Orthorhombic ZrGaAl from first principles

This crystal was modelled from ScGaAl (Pmma) by replacing Sc by Zr.

How was it computed?
Our DFT code relaxed the cell in r2SCAN, with our DFT code's soft PAW datasets, plane waves to 500 eV, Gaussian smearing of 0.1 eV. A copy was also relaxed with the hybrid HSE06 (our DFT code), PBEsol (our DFT code) and the machine-learned potential PET-MAD-S 1.6.

Computing times, on virtual CPUs of a shared AMD EPYC server
Method | k-points | One run
r2SCAN (our DFT code) | 8×11×5 | 50 s on 1 CPU
r2SCAN (VASP) | 8×11×5 | not given
PBEsol (our DFT code) | 8×11×5 | 36 s on 1 CPU
v2-sregTM (VASP) | 8×11×5 | not given
r2SCAN+SOC (our DFT code) | 8×11×5 | 95 s on 1 CPU
HISS (our DFT code) | 7×9×4 | 77 s on 2 CPUs
HSE06 (our DFT code) | 7×9×4 | 62 s on 2 CPUs
PET-MAD-S 1.6 | n/a | under 1 s on 1 CPU
One run is the wall time to compute the 6-atom cell from scratch, at fixed geometry with those k-points, plus any analysis of its bands, orbitals and charges, which differs between methods.

A machine-learned potential finds that this structure, once disturbed, distorts and gains at least 76 meV per atom. HSE06 tends to make a metal's bands too wide and its moments too large, so a GGA is often nearer to measurement. The density of states is a broadened average over interpolated bands, and can be 20% or more from the value at the Fermi level itself.

Where are the atoms?
{"space_group": "Pmma (No. 51)", "abc_angstrom": [4.195, 3.528, 7.266], "angles": [90, 90, 90], "sites": [["Al", "2f", 0.25, 0.5, 0.4138], ["Zr", "2e", 0.75, 0, 0.2498], ["Ga", "2f", 0.25, 0.5, 0.0817]]}

What does the calculation predict?
Property | r2SCAN | HSE06 | PBEsol | PET-MAD-S 1.6
Formation energy (eV/atom) | −0.516 | −0.516 | −0.485 | −0.532
Volume per atom (Å³) | 17.92 | 17.71 | 17.40 | 17.76
Bulk modulus (GPa) | n/a | n/a | n/a | 106
Density of states at E_F (states/eV per atom) | 0.31 | 0.33 | 0.38 | n/a
Highest phonon at Γ (cm⁻¹) | n/a | 460 | 455 | 437

It has no band gap in r2SCAN, and the states at the Fermi level are mainly Zr d. It has none in HISS or HSE06 either.

What is known of its stability?
At 0 K, HSE06 finds no imaginary vibration at the zone centre, though PET-MAD-S 1.6 finds it unstable, with imaginary vibration in a supercell of 48 atoms (down to 104i cm⁻¹).